Monoclinic SrYAgSe3 from first principles

The starting structure is a calculated one from the Alexandria database (agm005023968).

How was it computed?
Our DFT code relaxed the cell in PBEsol, with our DFT code's soft PAW datasets, plane waves to 420 eV, Gaussian smearing of 0.02 eV. That geometry also served for the hybrid HSE06 (VASP). A copy was also relaxed with the machine-learned potential SevenNet-l3i5 and r2SCAN (VASP).

Computing times, on virtual CPUs of a shared AMD EPYC server
Method | k-points | One run
PBEsol (our DFT code) | 3×7×3 | 65 s on 1 CPU
r2SCAN (VASP) | 3×7×3 | not given
TASK (VASP) | 3×7×3 | not given
HSEsol (VASP) | 2×4×2 | not given
HSE06 (VASP) | 2×4×2 | not given
SevenNet-l3i5 | n/a | under 1 s on 1 CPU
One run is the wall time to compute the 12-atom cell from scratch, at fixed geometry with those k-points, plus any analysis of its bands, orbitals and charges, which differs between methods. Semilocal runs correct the energies, forces and stresses of HSEsol (VASP) and HSE06 (VASP) for a coarse k-mesh, and a single run's time leaves them out.

The HSE06 k-mesh is coarse, which can put its gap about 0.05 eV off.

Where are the atoms?
The crystal is monoclinic, P21/m (No. 11), with a = 8.306 Å, b = 4.111 Å, c = 9.179 Å, β = 104.3°. Its sites are Se 2e (0.095, 3/4, 0.373), 2e (0.438, 1/4, 0.657), 2e (0.259, 1/4, 0.017); Sr 2e (0.801, 1/4, 0.255); Y 2e (0.322, 1/4, 0.336); Ag 2e (0.089, 3/4, 0.088).

What is known of its stability?
At 0 K, PBEsol finds no imaginary vibration at the zone centre.

What does the calculation predict?
Property | Method and value
Band gap (eV) | PBEsol gives 0.80, HSE06 gives 1.67, r2SCAN gives 1.27
Formation energy (eV/atom) | PBEsol gives −1.539, SevenNet-l3i5 gives −1.527, r2SCAN gives −1.767
Volume per atom (Å³) | PBEsol gives 25.31, SevenNet-l3i5 gives 26.79, r2SCAN gives 26.47
Bulk modulus (GPa) | PBEsol gives 48, SevenNet-l3i5 gives 45
Harmonic-mean electron mass (m_e) | PBEsol gives 0.414, HSE06 gives 0.411, r2SCAN gives 0.451
Harmonic-mean hole mass (m_e) | PBEsol gives 0.53, HSE06 gives 0.59, r2SCAN gives 0.66

In PBEsol the gap is indirect; the valence edge is mainly Se p; the conduction edge is mainly Y d.